Relaxed structures: SmNi2B2C

Films of SmNi2B2C with (100) faces were cut to different thicknesses. Each has the bulk's composition, and bare surfaces. The in-plane lattice was held at the bulk's, and all atoms relaxed.

SmNi2B2C (I4/mmm), spin-polarized, relaxed in PBEsol:
{"group": "I4/mmm", "cell": {"a": 3.596, "c": 10.056}, "sites": [["B", "4e", 0, 0, 0.3522], ["C", "2b", 0, 0, 0.5], ["Ni", "4d", 0, 0.5, 0.25], ["Sm", "2a", 0, 0, 0]]}

The (100) surface of SmNi2B2C (I4/mmm), 5.4 Å film, spin-polarized, relaxed in PBEsol:
18
Lattice="10.056 0 0 0 3.5955 0 0 0 16.5955" pbc="T T F"
C 0 1.798 6.399
Sm 5.028 1.798 6.509
B 1.44 1.798 6.587
B 8.616 1.798 6.587
Ni 2.364 0 6.676
Ni 7.692 0 6.676
Sm 0 0 8.298
B 3.538 0 8.298
C 5.028 0 8.298
B 6.518 0 8.298
Ni 2.529 1.798 8.298
Ni 7.527 1.798 8.298
Ni 2.364 0 9.92
Ni 7.692 0 9.92
B 1.44 1.798 10.009
B 8.616 1.798 10.009
Sm 5.028 1.798 10.087
C 0 1.798 10.197

The (100) surface of SmNi2B2C (I4/mmm), 7.2 Å film, spin-polarized, relaxed in PBEsol:
24
Lattice="10.056 0 0 0 3.5955 0 0 0 18.3933" pbc="T T F"
C 0 1.798 6.401
Sm 5.028 1.798 6.502
B 1.44 1.798 6.598
B 8.616 1.798 6.598
Ni 2.35 0 6.685
Ni 7.706 0 6.685
C 5.028 0 8.227
Sm 0 0 8.282
B 3.54 0 8.285
B 6.516 0 8.285
Ni 2.516 1.798 8.327
Ni 7.54 1.798 8.327
Ni 2.512 0 10.066
Ni 7.544 0 10.066
B 1.488 1.798 10.108
Sm 5.028 1.798 10.111
B 8.568 1.798 10.108
C 0 1.798 10.166
Ni 2.678 1.798 11.709
Ni 7.378 1.798 11.709
B 3.588 0 11.796
B 6.468 0 11.796
Sm 0 0 11.891
C 5.028 0 11.992
